Trigonal TaCo2Sb2 from first principles

TaCo2Sb2 was modelled from TaCo2P2 (P-3m1) by replacing P by Sb.

Structure relaxed by r2SCAN in our DFT code. Also run on that structure: RPA@r2SCAN (VASP). Relaxed separately: the hybrid HSE06 (our DFT code) and PBEsol (our DFT code).

Computing times, on virtual CPUs of a shared AMD EPYC server
Method | k-points | One run
r2SCAN (our DFT code) | 11×11×6 | 56 s on 1 CPU
r2SCAN (VASP) | 11×11×6 | not given
PBEsol (our DFT code) | 11×11×6 | 33 s on 1 CPU
rSCAN (VASP) | 11×11×6 | not given
MS0 (VASP) | 11×11×6 | not given
HSE06 (our DFT code) | 9×9×5 | 88 s on 6 CPUs
RPA@r2SCAN (VASP) | n/a | not given
PBEsol+DMFT (w2dynamics) | 12×12×6 | not given
One run is the wall time to compute the 5-atom cell from scratch, at fixed geometry with those k-points, plus any analysis of its bands, orbitals and charges, which differs between methods. The RPA's time for a cell covers about twenty starts of its program, on the primitive cell and several k-meshes, which count as one run. DMFT's k-points and times are for primitive cells, which can have fewer atoms, and one run covers its bands and all the iterations of its loop.

An atom moved by 1.7 Å as the cell relaxed, so its bonds may not be those that it was built with. A machine-learned potential finds that this structure, once disturbed, distorts and gains at least 13 meV per atom. The properties listed below are for a state with no moment on Co. The RPA's numerical error is about 5 meV per atom in a crystal with a clear gap and 15 in one without, or at times three times that, so it doesn't resolve smaller differences. Its formation energies count from magnetic elements whose own energies can be 0.1 to 0.2 eV per atom off. HSE06 tends to make a metal's bands too wide and its moments too large, so a GGA is often nearer to measurement. The density of states is a broadened average over interpolated bands, and can be 20% or more from the value at the Fermi level itself.

The crystal is trigonal (P-3m1). Its primitive cell in extended XYZ format, in Å:
5
Lattice="4.1255 0 0 -2.0627 3.5728 0 0 0 7.1691" pbc="T T T"
Sb 0 2.382 5.261
Sb 2.063 1.191 1.908
Co 0 2.382 0.71
Co 2.063 1.191 6.459
Ta 0 0 0

Property | r2SCAN | HSE06 | PBEsol | RPA@r2SCAN
Formation energy (eV/atom) | −0.025 | 0.113 | −0.107 | −0.032
Volume per atom (Å³) | 21.13 | 20.81 | 19.79 | n/a
Density of states at E_F (states/eV per atom) | 0.60 | 0.47 | 0.70 | n/a
Highest phonon at Γ (cm⁻¹) | 250 | 263 | 236 | n/a

It has no band gap in r2SCAN. It has none in HSE06 either. Dynamical mean-field theory (PBEsol+DMFT in w2dynamics; U = 7.3 eV and J = 0.88 eV on Co d; a static U of 2 eV on Sb p) describes the paramagnet at 600 K. Such results depend on U and J, and some true Mott insulators stay metals. The paramagnet is a Fermi liquid. It has a mass enhancement of 1.2 and no large unscreened d moment.

At 0 K, r2SCAN finds no imaginary vibration at the zone centre, though PBEsol finds almost no stiffness against one strain.